Computed properties of HgCd4S2Te3 (R3m)

HgCd4S2Te3 was derived from HgZn4S2Te3 (R3m; itself made from ZnTe by substitution) by replacing Zn by Cd.

How was it computed?
The geometry is from r2SCAN (our DFT code, 500 eV cutoff) under symmetry constraints. Single-point runs followed with the hybrid HSE06 (our DFT code). Values from PBEsol (our DFT code) and the machine-learned potential MACE-MPA-0 follow a separate relaxation.

Computing times, on virtual CPUs of a shared AMD EPYC server
Method | k-points | One run
r2SCAN (our DFT code) | 8×8×8 | 2.9 min on 2 CPUs
r2SCAN (VASP) | 8×8×8 | not given
PBEsol (our DFT code) | 8×8×8 | 3.3 min on 1 CPU
r2SCAN+rVV10 (our DFT code) | 8×8×8 | 97 s on 2 CPUs
MS0 (VASP) | 8×8×8 | not given
HSE06 (our DFT code) | 4×4×4 | 76 s on 4 CPUs
HISS (our DFT code) | 4×4×4 | 65 s on 4 CPUs
MACE-MPA-0 | n/a | under 1 s on 1 CPU
One run is the wall time to compute the 10-atom cell from scratch, at fixed geometry with those k-points, plus any analysis of its bands, orbitals and charges, which differs between methods.

Spin-orbit coupling is left out of the properties listed below, though the crystal holds Hg and Te. The formation energy's elemental references include the S8 molecule.

Where are the atoms?
Trigonal, R3m (No. 160, hexagonal axes), with a = 4.447 Å, c = 54.554 Å
S 3a (0, 0, 0.5519), 3a (0, 0, 0.3493)
Cd 3a (0, 0, 0.3027), 3a (0, 0, 0.8974), 3a (0, 0, 0.5053), 3a (0, 0, 0.6947)
Te 3a (0, 0, 0.9494), 3a (0, 0, 0.1520), 3a (0, 0, 0.7468)
Hg 3a (0, 0, 0.1005)

Hg has 4 Te at 2.80 to 2.81 Å.

What does the calculation predict?
Property | r2SCAN | HSE06 | PBEsol | MACE-MPA-0
Band gap (eV) | 0.08 | 0.46 | 0.00 | n/a
Formation energy (eV/atom) | −0.544 | n/a | −0.390 | −0.444
Volume per atom (Å³) | 31.14 | n/a | 30.26 | 32.47
Bulk modulus (GPa) | n/a | n/a | n/a | 38

The r2SCAN gap is so narrow that the bands may be crossed or inverted. The hybrid HISS in our DFT code disagrees on the band gap, giving 0.74 eV.

What is known of its stability?
At 0 K, MACE-MPA-0 finds no imaginary vibration in a supercell of 40 atoms.